Computed properties of BaAg2ZrTe4 (Cmm2)

The starting structure is that of DyAgTe2 (P-42_1m), with Dy replaced by equal parts of Ba and Zr in one ordered arrangement.

How was it computed?
Structure relaxed by PBE in our DFT code. Also run on that structure: the hybrid HSE03 (our DFT code). Relaxed separately: the machine-learned potential SevenNet-l3i5.

Computing times, on virtual CPUs of a shared Intel Xeon (Granite Rapids) server
Method | k-points | One run
PBE (our DFT code) | 4×4×5 | 83 s on 1 CPU
r2SCAN (our DFT code) | 4×4×5 | 1.9 min on 1 CPU
HSE03 (our DFT code) | 2×2×3 | 1.8 min on 4 CPUs
SevenNet-l3i5 | n/a | under 1 s on 1 CPU
One run is the wall time to compute the 8-atom cell from scratch, at fixed geometry with those k-points, plus any analysis of its bands, orbitals and charges, which differs between methods.

The HSE03 k-mesh misses a band edge, which was reached by a step of 0.17 eV along the PBE bands. Spin-orbit coupling is left out of the properties listed below, though the crystal holds Te. In PBE, the valence edge lies off the points of symmetry and was only roughly located, which at times puts the hole mass 10% or more off.

Where are the atoms?
The crystal is orthorhombic, Cmm2 (No. 35), with a = 8.818 Å, b = 10.614 Å, c = 6.083 Å. Its sites are Zr 2a (0, 0, 0.936); Ag 4c (1/4, 1/4, 0.958); Te 4e (0, 0.1889, 0.241), 4d (0.277, 0, 0.724); Ba 2b (0, 1/2, 0.217).

What does the calculation predict?
Property | Method and value
Band gap (eV) | PBE gives 1.29, HSE03 gives 1.77
Formation energy (eV/atom) | PBE gives −0.750, SevenNet-l3i5 gives −0.757
Volume per atom (Å³) | PBE gives 35.58, SevenNet-l3i5 gives 35.87
Bulk modulus (GPa) | PBE gives 18
Harmonic-mean electron mass (m_e) | PBE gives 0.506
Harmonic-mean hole mass (m_e) | PBE gives 0.57

In PBE the gap is indirect; the valence edge is mainly Te p; the conduction edge is mainly Te p, Zr d and Ag s. Local-orbital PBEsol in the program SIESTA disagrees on the volume per atom, giving 32.69 Å³.

What is known of its stability?
At 0 K, PBE finds a vibration that is very soft or unstable, though PBE in the program VASP finds no imaginary vibration at the zone centre.